Relaxed structures: Zn5S3Se2

Films of Zn5S3Se2 with (11-20) faces were cut to different thicknesses. Each has the bulk's composition, and bare surfaces. Indices refer to the conventional cell of the ordered crystal (R3m). The in-plane lattice was held at the bulk's, and all atoms relaxed.

Zn5S3Se2 (R3m), relaxed in LDA (Quantum ESPRESSO):
{"group": "R3m", "cell": {"a": 3.817, "c": 46.909}, "sites": [["S", "3a", 0, 0, 0.0833], ["S", "3a", 0, 0, 0.4809], ["S", "3a", 0, 0, 0.6853], ["Se", "3a", 0, 0, 0.2155], ["Se", "3a", 0, 0, 0.952], ["Zn", "3a", 0, 0, 0.0034], ["Zn", "3a", 0, 0, 0.1322], ["Zn", "3a", 0, 0, 0.2666], ["Zn", "3a", 0, 0, 0.5298], ["Zn", "3a", 0, 0, 0.7344]]}

The (11-20) surface of Zn5S3Se2 (R3m), 3.8 Å film, relaxed in LDA (Quantum ESPRESSO):
20
Lattice="15.7911 0 0 -0.9225 6.5462 0 0 0 14.9124" pbc="T T F"
Se 5.173 1.819 6.208
Se 1.743 3.557 6.199
S 11.354 2.683 6.397
S 8.566 0.182 6.454
S 14.104 5.188 6.455
Zn 3.013 1.814 7.145
Zn 9.315 2.17 7.127
Zn -0.423 3.466 7.097
Zn 6.467 0.133 7.209
Zn 12.084 4.627 7.206
Zn 12.545 1.354 7.706
Zn 6.005 3.406 7.703
Zn 0.038 0.193 7.815
Zn 2.551 5.087 7.768
Zn 8.854 5.443 7.786
S 14.565 1.915 8.457
S 8.104 3.455 8.458
S 10.893 5.956 8.516
Se 2.205 0.284 8.713
Se 4.712 5.092 8.705

The (11-20) surface of Zn5S3Se2 (R3m), 5.7 Å film, relaxed in LDA (Quantum ESPRESSO):
30
Lattice="15.7911 0 0 -0.9225 6.5462 0 0 0 16.8247" pbc="T T F"
Se 5.297 2.005 6.249
Se 1.794 3.725 6.254
S 8.7 0.016 6.449
S 11.472 2.58 6.423
S 14.103 5.358 6.457
Zn 3.036 1.83 6.845
Zn 6.522 0.128 6.87
Zn 9.369 2.088 6.921
Zn -0.445 3.553 6.9
Zn 12.056 4.652 6.951
Se 2.168 0.286 8.412
Zn 12.281 1.722 8.412
S 14.587 2.024 8.412
Zn 5.904 2.926 8.412
S 8.195 3.353 8.412
Zn 2.355 4.684 8.412
Se 4.754 5.075 8.412
Zn 8.573 5.654 8.412
S 10.892 5.962 8.412
Zn 14.613 6.455 8.412
Zn 9.369 2.088 9.904
Zn -0.445 3.553 9.924
Zn 12.056 4.652 9.874
Zn 6.522 0.128 9.954
Zn 3.036 1.83 9.98
S 8.7 0.016 10.375
S 11.472 2.58 10.402
S 14.103 5.358 10.368
Se 5.297 2.005 10.576
Se 1.794 3.725 10.571

The (11-20) surface of Zn5S3Se2 (R3m), 7.6 Å film, relaxed in LDA (Quantum ESPRESSO):
40
Lattice="15.7911 0 0 -0.9225 6.5462 0 0 0 18.7371" pbc="T T F"
Se 5.293 1.967 6.159
Se 1.784 3.683 6.172
S 11.474 2.623 6.415
S 8.712 0.072 6.473
S 14.115 5.323 6.481
Zn 3.062 1.854 6.892
Zn 6.546 0.171 6.957
Zn 9.405 2.118 7.014
Zn -0.411 3.547 6.978
Zn 12.084 4.65 7.077
Zn 5.931 2.991 8.226
Zn 2.405 4.74 8.226
Zn 12.31 1.702 8.321
Zn 14.681 6.491 8.335
S 8.204 3.374 8.443
Zn 8.622 5.655 8.351
Se 2.211 0.314 8.456
S 14.601 2.024 8.451
Se 4.785 5.104 8.461
S 10.921 5.967 8.49
S 11.382 2.694 10.247
S 8.666 0.101 10.294
Se 5.246 1.831 10.276
Se 1.75 3.587 10.281
S 14.14 5.298 10.286
Zn 9.084 2.381 10.386
Zn 15.143 3.218 10.403
Zn 11.849 4.975 10.416
Zn 2.866 1.467 10.511
Zn 5.469 6.264 10.511
Zn 12.546 1.377 11.66
Zn 8.943 5.391 11.723
Zn 0.051 0.274 11.759
Zn 6.084 3.444 11.78
Zn 2.601 5.127 11.846
S 14.577 2.05 12.256
S 8.25 3.345 12.264
S 11.013 5.896 12.322
Se 2.245 0.41 12.565
Se 4.832 5.24 12.578
